Relaxed structures: Zr3IrN

One point defect at a time was put into Zr3IrN: N vacancy; Zr vacancy (14-fold site); B interstitial. The perfect cell has 30 atoms. Its lattice was held, and the atoms relaxed.

Zr3IrN (Cmcm), relaxed in r2SCAN+SOC:
{"group": "Cmcm", "cell": {"a": 3.325, "b": 11.513, "c": 8.853}, "sites": [["Ir", "4c", 0, 0.2538, 0.75], ["N", "4a", 0, 0, 0], ["Zr", "4c", 0, 0.0573, 0.25], ["Zr", "8f", 0, 0.3694, 0.0584]]}

A neutral N vacancy in Zr3IrN (Cmcm), 30-atom cell, relaxed in r2SCAN:
{"group": "C2/m", "cell": {"a": 11.509, "b": 9.983, "c": 8.854, "beta": 90.0}, "sites": [["Ir", "4i", 0.2484, 0, 0.7579], ["Ir", "8j", 0.2485, 0.1673, 0.2447], ["N", "2c", 0, 0, 0.5], ["N", "4g", 0, 0.3341, 0], ["N", "4h", 0, 0.335, 0.5], ["Zr", "4i", 0.0614, 0, 0.2605], ["Zr", "4i", 0.1304, 0.5, 0.9443], ["Zr", "4i", 0.1313, 0.5, 0.5587], ["Zr", "8j", 0.0572, 0.3325, 0.2514], ["Zr", "8j", 0.1307, 0.1668, 0.5587], ["Zr", "8j", 0.1331, 0.1727, 0.9415]]}

A neutral N vacancy in Zr3IrN (Cmcm), 30-atom cell, relaxed in PBEsol:
{"group": "C2/m", "cell": {"a": 11.43, "b": 9.823, "c": 8.808, "beta": 90.0}, "sites": [["Ir", "4i", 0.2491, 0, 0.7561], ["Ir", "8j", 0.2481, 0.1669, 0.2454], ["N", "2c", 0, 0, 0.5], ["N", "4g", 0, 0.3329, 0], ["N", "4h", 0, 0.3343, 0.5], ["Zr", "4i", 0.0595, 0, 0.26], ["Zr", "4i", 0.1298, 0.5, 0.9474], ["Zr", "4i", 0.131, 0.5, 0.5561], ["Zr", "8j", 0.0555, 0.3327, 0.2509], ["Zr", "8j", 0.1306, 0.1671, 0.5559], ["Zr", "8j", 0.1333, 0.1723, 0.9439]]}

A neutral N vacancy in Zr3IrN (Cmcm), 30-atom cell, relaxed in r2SCAN+SOC:
{"group": "C2/m", "cell": {"a": 11.513, "b": 9.974, "c": 8.853, "beta": 90.0}, "sites": [["Ir", "4i", 0.249, 0, 0.7572], ["Ir", "8j", 0.2483, 0.1673, 0.2454], ["N", "2c", 0, 0, 0.5], ["N", "4g", 0, 0.3342, 0], ["N", "4h", 0, 0.3349, 0.5], ["Zr", "4i", 0.0611, 0, 0.2602], ["Zr", "4i", 0.1305, 0.5, 0.9444], ["Zr", "4i", 0.1313, 0.5, 0.5581], ["Zr", "8j", 0.057, 0.3325, 0.2511], ["Zr", "8j", 0.1307, 0.1668, 0.5582], ["Zr", "8j", 0.1333, 0.1726, 0.9417]]}

A neutral Zr vacancy (14-fold site) in Zr3IrN (Cmcm), 30-atom cell, relaxed in r2SCAN:
{"group": "Amm2", "cell": {"a": 8.854, "b": 9.983, "c": 11.509}, "sites": [["Ir", "2a", 0, 0, 0.0746], ["Ir", "2b", 0.5, 0, 0.5875], ["Ir", "4d", 0, 0.1705, 0.5827], ["Ir", "4e", 0.5, 0.1733, 0.0852], ["N", "4c", 0.2644, 0, 0.3254], ["N", "8f", 0.2471, 0.1718, 0.8349], ["Zr", "2b", 0.5, 0, 0.2681], ["Zr", "4c", 0.1891, 0, 0.7051], ["Zr", "4c", 0.3098, 0, 0.9654], ["Zr", "4d", 0, 0.1623, 0.892], ["Zr", "4e", 0.5, 0.1662, 0.7778], ["Zr", "8f", 0.1888, 0.1627, 0.2048], ["Zr", "8f", 0.3015, 0.1607, 0.4637]]}

A neutral Zr vacancy (14-fold site) in Zr3IrN (Cmcm), 30-atom cell, relaxed in PBEsol:
{"group": "Amm2", "cell": {"a": 8.808, "b": 9.823, "c": 11.43}, "sites": [["Ir", "2a", 0, 0, 0.0746], ["Ir", "2b", 0.5, 0, 0.5874], ["Ir", "4d", 0, 0.169, 0.5819], ["Ir", "4e", 0.5, 0.1735, 0.0853], ["N", "4c", 0.2619, 0, 0.3263], ["N", "8f", 0.2475, 0.1705, 0.835], ["Zr", "2b", 0.5, 0, 0.2702], ["Zr", "4c", 0.1929, 0, 0.7055], ["Zr", "4c", 0.3071, 0, 0.9654], ["Zr", "4d", 0, 0.1635, 0.8903], ["Zr", "4e", 0.5, 0.1673, 0.7796], ["Zr", "8f", 0.1913, 0.1633, 0.2045], ["Zr", "8f", 0.2986, 0.1606, 0.4631]]}

A neutral Zr vacancy (14-fold site) in Zr3IrN (Cmcm), 30-atom cell, relaxed in r2SCAN+SOC:
{"group": "Amm2", "cell": {"a": 8.853, "b": 9.974, "c": 11.513}, "sites": [["Ir", "2a", 0, 0, 0.0746], ["Ir", "2b", 0.5, 0, 0.5877], ["Ir", "4d", 0, 0.1705, 0.5825], ["Ir", "4e", 0.5, 0.1732, 0.0854], ["N", "4c", 0.2641, 0, 0.3255], ["N", "8f", 0.2472, 0.1717, 0.8349], ["Zr", "2b", 0.5, 0, 0.2685], ["Zr", "4c", 0.1896, 0, 0.7049], ["Zr", "4c", 0.3095, 0, 0.9654], ["Zr", "4d", 0, 0.1625, 0.8918], ["Zr", "4e", 0.5, 0.1663, 0.7781], ["Zr", "8f", 0.1894, 0.1627, 0.2046], ["Zr", "8f", 0.3011, 0.1608, 0.4637]]}

A neutral B interstitial in Zr3IrN (Cmcm), 30-atom cell, relaxed in r2SCAN:
{"group": "Amm2", "cell": {"a": 8.854, "b": 9.983, "c": 11.509}, "sites": [["B", "2a", 0, 0, 0.9046], ["Ir", "2a", 0, 0, 0.4118], ["Ir", "2b", 0.5, 0, 0.9188], ["Ir", "4d", 0, 0.1948, 0.9097], ["Ir", "4e", 0.5, 0.1667, 0.4177], ["N", "4c", 0.2522, 0, 0.667], ["N", "8f", 0.2508, 0.167, 0.1649], ["Zr", "2a", 0, 0, 0.7027], ["Zr", "2b", 0.5, 0, 0.6114], ["Zr", "4c", 0.2034, 0, 0.0402], ["Zr", "4c", 0.3056, 0, 0.2976], ["Zr", "4d", 0, 0.1647, 0.2146], ["Zr", "4e", 0.5, 0.1665, 0.1096], ["Zr", "8f", 0.1996, 0.1651, 0.5356], ["Zr", "8f", 0.3047, 0.1672, 0.7969]]}

A neutral B interstitial in Zr3IrN (Cmcm), 30-atom cell, relaxed in PBEsol:
{"group": "Amm2", "cell": {"a": 8.808, "b": 9.823, "c": 11.43}, "sites": [["B", "2a", 0, 0, 0.9035], ["Ir", "2a", 0, 0, 0.4118], ["Ir", "2b", 0.5, 0, 0.9186], ["Ir", "4d", 0, 0.1979, 0.9094], ["Ir", "4e", 0.5, 0.166, 0.418], ["N", "4c", 0.2527, 0, 0.6674], ["N", "8f", 0.2512, 0.1671, 0.1652], ["Zr", "2a", 0, 0, 0.7015], ["Zr", "2b", 0.5, 0, 0.6146], ["Zr", "4c", 0.2036, 0, 0.0393], ["Zr", "4c", 0.3017, 0, 0.2968], ["Zr", "4d", 0, 0.1643, 0.2117], ["Zr", "4e", 0.5, 0.1662, 0.1113], ["Zr", "8f", 0.2028, 0.1648, 0.5362], ["Zr", "8f", 0.3014, 0.1674, 0.7971]]}

A neutral B interstitial in Zr3IrN (Cmcm), 30-atom cell, relaxed in r2SCAN+SOC:
{"group": "Amm2", "cell": {"a": 8.853, "b": 9.974, "c": 11.513}, "sites": [["B", "2a", 0, 0, 0.9041], ["Ir", "2a", 0, 0, 0.412], ["Ir", "2b", 0.5, 0, 0.919], ["Ir", "4d", 0, 0.1947, 0.9097], ["Ir", "4e", 0.5, 0.1667, 0.4179], ["N", "4c", 0.2522, 0, 0.667], ["N", "8f", 0.2508, 0.1669, 0.1649], ["Zr", "2a", 0, 0, 0.7024], ["Zr", "2b", 0.5, 0, 0.6116], ["Zr", "4c", 0.2033, 0, 0.0401], ["Zr", "4c", 0.3052, 0, 0.2977], ["Zr", "4d", 0, 0.1647, 0.2144], ["Zr", "4e", 0.5, 0.1665, 0.1099], ["Zr", "8f", 0.2, 0.1651, 0.5355], ["Zr", "8f", 0.3044, 0.1672, 0.7969]]}
